Computed properties of In2Ga2Te3O3 (Cm)

In2Ga2Te3O3 was derived from InGaS3 (Cmc21) by replacing 50% of the S by Te in an ordered pattern, then replacing S by O.

How was it computed?
We optimised the atoms and lattice with plane-wave r2SCAN+D3(BJ) in VASP, keeping the symmetry.

Computing times, on virtual CPUs of a shared Intel Xeon server
Method | k-points | One run
r2SCAN+D3(BJ) (VASP) | 8×5×8 | 3.9 min on 8 CPUs
HSE06+D3(BJ) (VASP) | 4×3×4 | 22 min on 16 CPUs
One run is the wall time to compute the 10-atom cell from scratch, at fixed geometry with those k-points, plus any analysis of its bands, orbitals and charges, which differs between methods.

An atom moved by 1.2 Å as the cell relaxed, so its bonds may not be those that it was built with. The cell's proportions changed by 37% as it relaxed. The density of states is a broadened average over interpolated bands, and can be 20% or more from the value at the Fermi level itself.

Where are the atoms?
Monoclinic, Cm (No. 8), with a = 22.318 Å, b = 3.180 Å, c = 6.451 Å, β = 98.0°
O 2a (0.9041, 0, 0.204), 2a (0.1058, 0, 0.768), 2a (0.3047, 0, 0.155)
Te 2a (0.7370, 0, 0.664), 2a (0.5485, 0, 0.256), 2a (0.4192, 0, 0.696)
Ga 2a (0.6113, 0, 0.621), 2a (0.3828, 0, 0.061)
In 2a (0.8203, 0, 0.370), 2a (0.1664, 0, 0.097)

What does the calculation predict?
Property | r2SCAN+D3(BJ)
Formation energy (eV/atom) | −0.950
Volume per atom (Å³) | 22.67
Density of states at E_F (states/eV per atom) | 0.07

It has no band gap in r2SCAN+D3(BJ).